Relaxed structures: Ti4CN3

In Ti4CN3, every C atom was replaced by B or Si. Each began in the structure of Ti4CN3, and the atoms and the lattice relaxed within its symmetry.

Ti4CN3 (R-3m), relaxed in PBEsol (our DFT code):
{"group": "R-3m", "cell": {"a": 2.988, "c": 29.295}, "sites": [["C", "3a", 0, 0, 0], ["N", "3b", 0, 0, 0.5], ["N", "6c", 0, 0, 0.2489], ["Ti", "6c", 0, 0, 0.1257], ["Ti", "6c", 0, 0, 0.3749]]}

Ti4CN3 (R-3m), relaxed in vdW-DF3-opt2 (Quantum ESPRESSO):
{"group": "R-3m", "cell": {"a": 3.004, "c": 29.451}, "sites": [["C", "3a", 0, 0, 0], ["N", "3b", 0, 0, 0.5], ["N", "6c", 0, 0, 0.2489], ["Ti", "6c", 0, 0, 0.1256], ["Ti", "6c", 0, 0, 0.3749]]}

Ti4BN3 (R-3m), relaxed in vdW-DF3-opt2 (Quantum ESPRESSO):
{"group": "R-3m", "cell": {"a": 3.019, "c": 30.01}, "sites": [["B", "3a", 0, 0, 0], ["N", "3b", 0, 0, 0.5], ["N", "6c", 0, 0, 0.2474], ["Ti", "6c", 0, 0, 0.1267], ["Ti", "6c", 0, 0, 0.3779]]}

Ti4BN3 (R-3m), relaxed in r2SCAN (our DFT code):
{"group": "R-3m", "cell": {"a": 3.026, "c": 30.047}, "sites": [["B", "3a", 0, 0, 0], ["N", "3b", 0, 0, 0.5], ["N", "6c", 0, 0, 0.2472], ["Ti", "6c", 0, 0, 0.1266], ["Ti", "6c", 0, 0, 0.3776]]}

Ti4SiN3 (R-3m), unstable to distortion according to a learned potential, relaxed in vdW-DF3-opt2 (Quantum ESPRESSO):
{"group": "R-3m", "cell": {"a": 2.983, "c": 34.169}, "sites": [["N", "3b", 0, 0, 0.5], ["N", "6c", 0, 0, 0.2387], ["Si", "3a", 0, 0, 0], ["Ti", "6c", 0, 0, 0.1302], ["Ti", "6c", 0, 0, 0.3949]]}

Ti4SiN3 (R-3m), unstable to distortion according to a learned potential, relaxed in r2SCAN (our DFT code):
{"group": "R-3m", "cell": {"a": 2.986, "c": 34.196}, "sites": [["N", "3b", 0, 0, 0.5], ["N", "6c", 0, 0, 0.2387], ["Si", "3a", 0, 0, 0], ["Ti", "6c", 0, 0, 0.1302], ["Ti", "6c", 0, 0, 0.3948]]}
